Trigonal SnVMoS6 from first principles

The starting structure is that of SnS2 (P-3m1), with 1/3 of the Sn replaced by Mo and 1/3 of the Sn replaced by V in one ordered arrangement.

The geometry is from rev-vdW-DF2 (VASP, 500 eV cutoff) under symmetry constraints. Values from r2SCAN+rVV10 (VASP) follow a separate relaxation.

Computing times, on virtual CPUs of a shared Intel Xeon server
Method | k-points | One run
rev-vdW-DF2 (VASP) | 11×11×2 | not given
r2SCAN+SOC (VASP) | 11×11×2 | not given
r2SCAN+rVV10 (VASP) | 11×11×2 | not given
TASK (VASP) | 11×11×2 | not given
PBEsol+DMFT (w2dynamics) | 14×14×2 | 13 min on 8 CPUs
One run is the wall time to compute the 9-atom cell from scratch, at fixed geometry with those k-points, plus any analysis of its bands, orbitals and charges, which differs between methods. DMFT's k-points and times are for primitive cells, which can have fewer atoms, and one run covers its bands and all the iterations of its loop.

A machine-learned potential finds that this structure, once disturbed, distorts and gains at least 45 meV per atom. The formation energy's elemental references include the S8 molecule. The density of states is a broadened average over interpolated bands, and can be 20% or more from the value at the Fermi level itself. The spins were started parallel, and another order may lie lower.

Property | Method and value
Formation energy (eV/atom) | rev-vdW-DF2 gives −0.675, r2SCAN+rVV10 gives −0.737
Spin moment per atom (μB) | rev-vdW-DF2 gives 0.12, r2SCAN+rVV10 gives 0.12
Volume per atom (Å³) | rev-vdW-DF2 gives 19.21, r2SCAN+rVV10 gives 19.51
Density of states at E_F (states/eV per atom) | rev-vdW-DF2 gives 0.33, r2SCAN+rVV10 gives 0.29

It has no band gap in rev-vdW-DF2, and the states at the Fermi level are mainly V d and Mo d. The hybrid HSE06 in the program VASP has no result, as it failed a test of convergence. Dynamical mean-field theory (PBEsol+DMFT in w2dynamics; U = 3.2 eV and J = 0.53 eV on Mo d; U = 4.9 eV and J = 0.64 eV on V d; a static U of 3 eV on S p) describes the paramagnet at 600 K. Such results depend on U and J, and some true Mott insulators stay metals. The paramagnet is a Fermi liquid. It has a mass enhancement of 1.6 and unscreened d moments of up to 0.8 μB.

The crystal is trigonal (P3m1). Its primitive cell in POSCAR format:
SnVMoS6
1.0
3.4058 0 0
-1.7029 2.9495 0
0 0 17.2077
S V Mo Sn
6 1 1 1
Direct
0.3333 0.6667 0.091
0.6667 0.3333 0.2549
0.3333 0.6667 0.4258
0.6667 0.3333 0.581
0.3333 0.6667 0.7398
0.6667 0.3333 0.9074
0 0 0.6606
0 0 0.3404
0 0 0.999